Orthorhombic Ag3GaAl2 from first principles

The starting structure is a calculated one from the Alexandria database (agm005640373).

Method
We optimised the atoms and lattice with plane-wave r2SCAN in our DFT code, keeping the symmetry. For comparison we relaxed it with PBEsol (our DFT code) and the machine-learned potential PET-OMAD-S.

Computing times, on virtual CPUs of a shared AMD EPYC server
Method | k-points | One run
r2SCAN (our DFT code) | 6×4×6 | 2 min on 1 CPU
r2SCAN (VASP) | 6×4×6 | not given
PBEsol (our DFT code) | 6×4×6 | 57 s on 1 CPU
r2SCAN-L (VASP) | 6×4×6 | not given
r2SCAN (our DFT code, second run) | 6×4×6 | 72 s on 1 CPU
HSE06 (our DFT code) | 6×4×6 | 2.6 min on 6 CPUs
PET-OMAD-S | n/a | under 1 s on 1 CPU
One run is the wall time to compute the 12-atom cell from scratch, at fixed geometry with those k-points, plus any analysis of its bands, orbitals and charges, which differs between methods.

The density of states is a broadened average over interpolated bands, and can be 20% or more from the value at the Fermi level itself.

Properties
Formation energy (eV/atom): r2SCAN gives −0.019, PBEsol gives −0.090, PET-OMAD-S gives −0.083
Volume per atom (Å³): r2SCAN gives 16.51, PBEsol gives 16.22, PET-OMAD-S gives 16.17
Bulk modulus (GPa): PBEsol gives 101, PET-OMAD-S gives 96
Density of states within 0.4 eV of E_F (states/eV per atom): r2SCAN gives 0.23, PBEsol gives 0.24
Shear modulus (GPa): PBEsol gives 36, PET-OMAD-S gives 37
Debye temperature from elasticity (K): PBEsol gives 287, PET-OMAD-S gives 288
Highest phonon at Γ (cm⁻¹): PBEsol gives 267, PET-OMAD-S gives 271

It has no band gap in r2SCAN. It has none in HSE06 either.

Stability
At 0 K, PBEsol finds no imaginary vibration at the zone centre.

Structure
{"space_group": "Pmmn (No. 59, origin choice 1)", "abc_angstrom": [4.728, 8.769, 4.777], "angles": [90, 90, 90], "sites": [["Al", "4e", 0, 0.164, 0.4078], ["Ga", "2b", 0, 0.5, 0.4014], ["Ag", "2a", 0, 0, 0.9082], ["Ag", "4e", 0, 0.3294, 0.8928]]}